Relaxed structures: Pb5HfTi4O15

One point defect at a time was put into Pb5HfTi4O15: Ti vacancy (site 2 of 4); Ti-on-Pb antisite (site 2 of 5); Pb vacancy (site 4 of 5). The perfect cell has 25 atoms. Its lattice was held, and the atoms relaxed.

Pb5HfTi4O15 (Cm), relaxed in r2SCAN (VASP):
{"group": "Cm", "cell": {"a": 10.088, "b": 5.569, "c": 11.898, "beta": 102.9}, "sites": [["Hf", "2a", 0.1861, 0.5, 0.0926], ["O", "2a", 0.0605, 0, 0.7767], ["O", "2a", 0.1575, 0.5, 0.5823], ["O", "2a", 0.2545, 0, 0.3795], ["O", "2a", 0.3685, 0.5, 0.1898], ["O", "2a", 0.465, 0, 0.9784], ["O", "4b", 0.0057, 0.2526, 0.3822], ["O", "4b", 0.1039, 0.2438, 0.1812], ["O", "4b", 0.2105, 0.2416, 0.9742], ["O", "4b", 0.3099, 0.2508, 0.7781], ["O", "4b", 0.406, 0.2494, 0.5792], ["Pb", "2a", 0.0068, 0, 0.001], ["Pb", "2a", 0.1106, 0.5, 0.7958], ["Pb", "2a", 0.2083, 0, 0.6003], ["Pb", "2a", 0.3059, 0.5, 0.4034], ["Pb", "2a", 0.4021, 0, 0.2116], ["Ti", "2a", 0.0826, 0, 0.2941], ["Ti", "2a", 0.2944, 0, 0.8925], ["Ti", "2a", 0.3919, 0.5, 0.694], ["Ti", "2a", 0.4892, 0, 0.4962]]}

Pb5HfTi4O15 (Cm), relaxed in PBEsol (VASP):
{"group": "Cm", "cell": {"a": 9.976, "b": 5.555, "c": 11.851, "beta": 103.47}, "sites": [["Hf", "2a", 0.1843, 0.5, 0.0917], ["O", "2a", 0.0628, 0, 0.7774], ["O", "2a", 0.1597, 0.5, 0.5834], ["O", "2a", 0.2584, 0, 0.3809], ["O", "2a", 0.3703, 0.5, 0.1911], ["O", "2a", 0.4654, 0, 0.9792], ["O", "4b", 0.0078, 0.2523, 0.3831], ["O", "4b", 0.1046, 0.2433, 0.182], ["O", "4b", 0.2103, 0.2414, 0.974], ["O", "4b", 0.3106, 0.2511, 0.7783], ["O", "4b", 0.4069, 0.2494, 0.5796], ["Pb", "2a", 0.0039, 0, 0.9997], ["Pb", "2a", 0.1076, 0.5, 0.7942], ["Pb", "2a", 0.2059, 0, 0.5989], ["Pb", "2a", 0.304, 0.5, 0.4024], ["Pb", "2a", 0.4, 0, 0.2107], ["Ti", "2a", 0.0826, 0, 0.2943], ["Ti", "2a", 0.2921, 0, 0.891], ["Ti", "2a", 0.3908, 0.5, 0.6933], ["Ti", "2a", 0.4881, 0, 0.4956]]}

A neutral Ti vacancy (site 2 of 4) in Pb5HfTi4O15 (Cm), 25-atom cell, relaxed in r2SCAN (VASP):
24
Lattice="0 -5.5694 0 -5.0411 2.7847 0.1658 2.2742 0 -11.6786" pbc="T T T"
O 0.596 -4.5 -11.304
O 0.224 -1.548 -11.039
Ti -0.872 -0.085 -10.405
O -1.648 1.7 -10.228
O -2.053 -1.036 -9.226
Pb 0.709 -3.098 -9.035
O 0.118 0.24 -8.688
Pb -1.24 -0.506 -7.292
O -0.177 -2.273 -6.568
O -2.427 1.114 -6.49
O -2.972 -1.416 -6.449
Ti -3.693 0.102 -5.454
Pb -1.968 -2.794 -4.826
O 0.808 -4.092 -4.358
O -1.587 -0.224 -4.303
O -3.992 1.452 -4.087
Ti -0.082 0.101 -3.404
O -0.899 -4.14 -2.283
Pb -3.215 0.067 -2.284
O -0.613 -1.176 -1.798
O -3.361 -2.685 -1.633
Hf -1.471 -2.766 -0.9
O -4.483 -0.45 -0.058
Pb -4.839 -2.656 0.058

A neutral Ti vacancy (site 2 of 4) in Pb5HfTi4O15 (Cm), 25-atom cell, relaxed in PBEsol (VASP):
24
Lattice="0 -5.5552 0 -4.9841 2.7776 0.1927 2.3126 0 -11.6227" pbc="T T T"
O 0.638 -4.473 -11.245
O 0.363 -1.504 -10.972
Ti -0.789 -0.093 -10.333
O -1.512 1.712 -10.123
O -1.976 -1.06 -9.179
Pb 0.724 -3.081 -8.969
O 0.181 0.234 -8.626
Pb -1.188 -0.512 -7.237
O -0.147 -2.283 -6.533
O -2.369 1.115 -6.454
O -2.931 -1.423 -6.401
Ti -3.598 0.097 -5.393
Pb -1.901 -2.79 -4.781
O 0.821 -4.081 -4.332
O -1.566 -0.225 -4.298
O -3.92 1.455 -4.038
Ti -0.061 0.098 -3.388
O -0.907 -4.127 -2.284
Pb -3.163 0.056 -2.238
O -0.616 -1.177 -1.824
O -3.351 -2.661 -1.593
Hf -1.45 -2.759 -0.894
O -4.422 -0.435 -0.035
Pb -4.813 -2.674 0.107

A neutral Ti-on-Pb antisite (site 2 of 5) in Pb5HfTi4O15 (Cm), 25-atom cell, spin-polarized, relaxed in r2SCAN (VASP):
25
Lattice="0 -5.5694 0 -5.0411 2.7847 0.1658 2.2742 0 -11.6786" pbc="T T T"
O 0.07 -4.227 -11.254
O -2.367 -0.17 -11.306
O 0.245 -1.543 -11.007
Ti -0.909 -0.069 -10.258
Ti 0.045 -3.033 -9.519
O 1.031 -5.056 -8.957
O -1.554 1.38 -9.006
O -1.218 -1.496 -8.922
Ti -2.466 -2.68 -7.965
O -0.158 -2.897 -6.927
Pb -0.7 0.104 -6.915
O -2.668 -1.355 -6.551
O -2.818 1.487 -6.603
Ti -3.783 0.028 -5.703
Pb -2.18 -2.757 -4.6
O 0.807 -4.17 -4.464
O 0.761 -1.41 -4.445
O -1.728 0.033 -4.317
Ti -0.17 0.01 -3.421
Pb -3.544 -0.016 -2.378
O -0.658 -4.202 -2.07
O -3.287 -2.719 -1.953
O -0.665 -1.316 -2.018
Hf -1.593 -2.788 -0.959
Pb -4.98 -2.772 0.083

A neutral Ti-on-Pb antisite (site 2 of 5) in Pb5HfTi4O15 (Cm), 25-atom cell, spin-polarized, relaxed in PBEsol (VASP):
25
Lattice="0 -5.5552 0 -4.9841 2.7776 0.1927 2.3126 0 -11.6227" pbc="T T T"
O -2.21 -0.181 -11.298
O 0.153 -4.198 -11.145
O 0.359 -1.572 -10.842
Ti -0.804 -0.072 -10.163
Ti 0.05 -3.041 -9.363
O -1.552 1.393 -8.999
O 0.999 -5.023 -8.872
O -1.206 -1.476 -8.858
Ti -2.41 -2.677 -7.902
O 0.069 -2.91 -7.149
Pb -0.613 0.087 -6.821
O -2.544 -1.389 -6.47
O -2.668 1.485 -6.53
Ti -3.661 0.015 -5.667
O 0.743 -4.147 -4.498
Pb -2.147 -2.774 -4.494
O 0.714 -1.394 -4.479
O -1.765 0.037 -4.293
Ti -0.19 0.01 -3.41
Pb -3.528 -0.023 -2.337
O -0.68 -4.177 -2.075
O -0.67 -1.299 -2.007
O -3.26 -2.679 -1.91
Hf -1.552 -2.772 -0.896
Pb -4.88 -2.751 0.118

A neutral Pb vacancy (site 4 of 5) in Pb5HfTi4O15 (Cm), 25-atom cell, spin-polarized, relaxed in r2SCAN (VASP):
24
Lattice="0 -5.5694 0 -5.0411 2.7847 0.1658 2.2742 0 -11.6786" pbc="T T T"
O 0.121 -4.202 -11.265
O 0.121 -1.368 -11.265
O -2.44 0 -11.247
Ti -0.923 0 -10.298
Pb 0.556 -2.785 -9.284
O -1.328 -1.403 -8.971
O -1.328 1.403 -8.971
O 1.134 0 -8.948
Ti -2.394 -2.785 -7.822
O -0.172 -2.785 -6.895
Pb -0.761 0 -6.868
O -2.758 -1.345 -6.654
O -2.758 1.345 -6.654
Ti -3.776 0 -5.635
O 0.701 -4.126 -4.48
O 0.701 -1.444 -4.48
O -1.777 0 -4.291
Ti -0.157 0 -3.491
Pb -3.507 0 -2.537
O -0.624 -4.24 -2.048
O -3.321 -2.785 -2.019
O -0.624 -1.33 -2.048
Hf -1.626 -2.785 -1.07
Pb 0.015 0 -0.116

A neutral Pb vacancy (site 4 of 5) in Pb5HfTi4O15 (Cm), 25-atom cell, spin-polarized, relaxed in PBEsol (VASP):
24
Lattice="0 -5.5552 0 -4.9841 2.7776 0.1927 2.3126 0 -11.6227" pbc="T T T"
O 0.224 -4.195 -11.181
O 0.224 -1.36 -11.181
O -2.305 0 -11.244
Ti -0.831 0 -10.225
Pb 0.642 -2.778 -9.19
O -1.294 -1.404 -8.936
O 1.119 0 -8.862
O -1.294 1.404 -8.936
Ti -2.31 -2.778 -7.759
O -0.12 -2.778 -6.863
Pb -0.678 0 -6.837
O -2.667 -1.343 -6.596
O -2.667 1.343 -6.596
Ti -3.666 0 -5.538
O 0.703 -4.124 -4.47
O 0.703 -1.431 -4.47
O -1.778 0 -4.29
Ti -0.158 0 -3.487
Pb -3.494 0 -2.448
O -0.639 -4.232 -2.057
O -0.639 -1.323 -2.057
O -3.313 -2.778 -1.966
Hf -1.597 -2.778 -1.037
Pb -4.946 -2.778 0.074
